Relaxed structures: SnPt3Se8

One point defect at a time was put into SnPt3Se8: Pt vacancy (site 2 of 3); Se-on-Pt antisite (site 3 of 3). The perfect cell has 24 atoms. Its lattice was held, and the atoms relaxed.

SnPt3Se8 (P2/m), relaxed in r2SCAN+D3(BJ):
{"group": "P2/m", "cell": {"a": 6.482, "b": 3.746, "c": 11.141, "beta": 90.29}, "sites": [["Pt", "1a", 0, 0, 0], ["Pt", "1c", 0, 0, 0.5], ["Pt", "1e", 0.5, 0.5, 0], ["Se", "2m", 0.3142, 0, 0.6348], ["Se", "2m", 0.3341, 0, 0.116], ["Se", "2n", 0.1474, 0.5, 0.3752], ["Se", "2n", 0.1653, 0.5, 0.8846], ["Sn", "1h", 0.5, 0.5, 0.5]]}

SnPt3Se8 (P2/m), relaxed in rVV10:
{"group": "P2/m", "cell": {"a": 6.676, "b": 3.854, "c": 10.732, "beta": 90.46}, "sites": [["Pt", "1a", 0, 0, 0], ["Pt", "1c", 0, 0, 0.5], ["Pt", "1e", 0.5, 0.5, 0], ["Se", "2m", 0.3133, 0, 0.642], ["Se", "2m", 0.3341, 0, 0.1221], ["Se", "2n", 0.1467, 0.5, 0.3682], ["Se", "2n", 0.1649, 0.5, 0.8791], ["Sn", "1h", 0.5, 0.5, 0.5]]}

SnPt3Se8 (P2/m), relaxed in r2SCAN+rVV10:
{"group": "P2/m", "cell": {"a": 6.484, "b": 3.746, "c": 11.186, "beta": 90.28}, "sites": [["Pt", "1a", 0, 0, 0], ["Pt", "1c", 0, 0, 0.5], ["Pt", "1e", 0.5, 0.5, 0], ["Se", "2m", 0.314, 0, 0.6345], ["Se", "2m", 0.3341, 0, 0.1157], ["Se", "2n", 0.1473, 0.5, 0.3755], ["Se", "2n", 0.1653, 0.5, 0.8849], ["Sn", "1h", 0.5, 0.5, 0.5]]}

A neutral Pt vacancy (site 2 of 3) in SnPt3Se8 (P2/m), 24-atom cell, relaxed in r2SCAN+D3(BJ) (doubtful: the cell, or its vacuum, may be too small for this result):
23
Lattice="-6.482 3.7458 0.0182 6.482 3.7458 -0.0182 0.0257 -3.7458 -11.1414" pbc="T T T"
Se -1.023 -1.894 -9.973
Se -4.255 -0.004 -9.967
Se 2.274 -0.004 -10.039
Se -1.023 1.887 -9.973
Se 1.065 -1.191 -7.067
Se 1.065 1.183 -7.067
Se -2.1 -0.004 -6.856
Se -1.864 3.742 -6.735
Sn 3.224 1.829 -5.392
Sn -3.258 1.91 -5.374
Pt -0.165 -0.004 -5.212
Se 1.725 3.742 -4.345
Se -1.085 1.81 -3.858
Se 5.397 1.929 -3.876
Se 1.959 -0.004 -3.849
Se 4.406 3.742 -1.501
Se 1.109 1.886 -1.419
Se -2.107 3.742 -1.413
Se 1.109 5.599 -1.419
Pt -3.189 1.875 -0.156
Pt 3.293 1.864 -0.174
Pt 0.052 -0.004 -0.143
Pt 0.042 3.742 -0.116

A neutral Pt vacancy (site 2 of 3) in SnPt3Se8 (P2/m), 24-atom cell, relaxed in rVV10 (doubtful: the cell, or its vacuum, may be too small for this result):
23
Lattice="-6.676 3.8541 0.0269 6.676 3.8541 -0.0269 0.0426 -3.8541 -10.7322" pbc="T T T"
Se 2.385 -0.004 -9.6
Se -1.044 -1.947 -9.487
Se -4.375 -0.004 -9.454
Se -1.044 1.939 -9.487
Se 1.104 -1.237 -6.92
Se 1.104 1.23 -6.92
Se -2.148 -0.004 -6.738
Se -1.901 3.85 -6.66
Sn 3.331 1.888 -5.257
Sn -3.345 1.958 -5.23
Pt -0.162 -0.004 -5.068
Se 1.738 3.85 -4.232
Se 2.023 -0.004 -3.683
Se -1.1 1.868 -3.712
Se 5.576 1.978 -3.739
Se 4.538 3.85 -1.452
Se 1.14 1.936 -1.365
Se -2.168 3.85 -1.36
Se 1.14 5.765 -1.365
Pt -3.281 1.936 -0.087
Pt 0.045 3.85 -0.051
Pt -3.281 5.765 -0.087
Pt -6.624 3.85 -0.033

A neutral Se-on-Pt antisite (site 3 of 3) in SnPt3Se8 (P2/m), 24-atom cell, relaxed in r2SCAN+D3(BJ):
{"group": "C2/m", "cell": {"a": 12.964, "b": 7.492, "c": 12.861, "beta": 119.97}, "sites": [["Pt", "2a", 0, 0, 0], ["Pt", "4e", 0.25, 0.25, 0], ["Pt", "4h", 0, 0.2491, 0.5], ["Se", "2b", 0, 0.5, 0], ["Se", "4i", 0.1093, 0, 0.8839], ["Se", "4i", 0.1141, 0.5, 0.8766], ["Se", "4i", 0.1349, 0.5, 0.6242], ["Se", "4i", 0.137, 0, 0.6253], ["Se", "8j", 0.0898, 0.2493, 0.3654], ["Se", "8j", 0.1493, 0.2369, 0.1247], ["Sn", "4i", 0.2495, 0.5, 0.4996]]}

A neutral Se-on-Pt antisite (site 3 of 3) in SnPt3Se8 (P2/m), 24-atom cell, relaxed in rVV10:
{"group": "C2/m", "cell": {"a": 13.352, "b": 7.708, "c": 12.594, "beta": 121.55}, "sites": [["Pt", "2a", 0, 0, 0], ["Pt", "4e", 0.25, 0.25, 0], ["Pt", "4h", 0, 0.2488, 0.5], ["Se", "2b", 0, 0.5, 0], ["Se", "4i", 0.1066, 0, 0.878], ["Se", "4i", 0.1122, 0.5, 0.871], ["Se", "4i", 0.138, 0.5, 0.6316], ["Se", "4i", 0.1398, 0, 0.6324], ["Se", "8j", 0.0857, 0.2487, 0.3582], ["Se", "8j", 0.1524, 0.2367, 0.1309], ["Sn", "4i", 0.2493, 0.5, 0.4991]]}

A neutral Se-on-Pt antisite (site 3 of 3) in SnPt3Se8 (P2/m), 24-atom cell, relaxed in r2SCAN+rVV10:
{"group": "C2/m", "cell": {"a": 12.968, "b": 7.493, "c": 12.902, "beta": 119.89}, "sites": [["Pt", "2a", 0, 0, 0], ["Pt", "4e", 0.25, 0.25, 0], ["Pt", "4h", 0, 0.2491, 0.5], ["Se", "2b", 0, 0.5, 0], ["Se", "4i", 0.1095, 0, 0.8842], ["Se", "4i", 0.1144, 0.5, 0.8769], ["Se", "4i", 0.1346, 0.5, 0.6239], ["Se", "4i", 0.1367, 0, 0.625], ["Se", "8j", 0.0898, 0.2493, 0.3656], ["Se", "8j", 0.1493, 0.2368, 0.1244], ["Sn", "4i", 0.2495, 0.5, 0.4996]]}
